Crystal record: Au4CoCuSn2 (I4mm)

Au4CoCuSn2 was derived from In2CuSn (Pm; itself made from In by substitution) by replacing In by Au, then replacing 50% of the Cu by Co in an ordered pattern.

PBEsol: plane-wave DFT (VASP), gave the structure
SevenNet-l3i5: machine-learned potential, relaxed for itself
MS2: meta-GGA DFT (VASP), relaxed for itself

Computing times, on virtual CPUs of a shared server
Method | k-points | One run
PBEsol (VASP) | 7×7×7 | 4.7 min on 2 CPUs
MS2 (VASP) | 7×7×7 | 5.1 min on 16 CPUs
SevenNet-l3i5 | n/a | under 1 s on 1 CPU
One run is the wall time to compute the 8-atom cell from scratch, at fixed geometry with those k-points, plus any analysis of its bands, orbitals and charges, which differs between methods.

A machine-learned potential finds that this structure, once disturbed, distorts and gains at least 29 meV per atom. The density of states is a broadened average over interpolated bands, and can be 20% or more from the value at the Fermi level itself. The spins were started parallel, and another order may lie lower. A review of the runs doubts the density of states from PBEsol (VASP), as the average over energy may be far from the value at the Fermi level itself, and can even change the other way.

Formation energy (eV/atom): PBEsol gives 0.060, SevenNet-l3i5 gives 0.069
Spin moment per atom (μB): PBEsol gives 0.16, MS2 gives 0.24
Volume per atom (Å³): PBEsol gives 16.90, SevenNet-l3i5 gives 18.01, MS2 gives 16.98
Density of states within 0.4 eV of E_F (states/eV per atom): PBEsol gives 0.63, MS2 gives 0.51

It has no band gap in PBEsol.

At 0 K, SevenNet-l3i5 finds it unstable, with imaginary vibration at the zone centre (down to 27i cm⁻¹). In PBEsol it is unstable against its elements.

Tetragonal, I4mm (No. 107), with a = 4.861 Å, c = 11.448 Å
Co 2a (0, 0, 0.1283)
Cu 2a (0, 0, 0.6128)
Au 4b (0, 1/2, 0.0073), 2a (0, 0, 0.3773), 2a (0, 0, 0.8804)
Sn 4b (0, 1/2, 0.2433)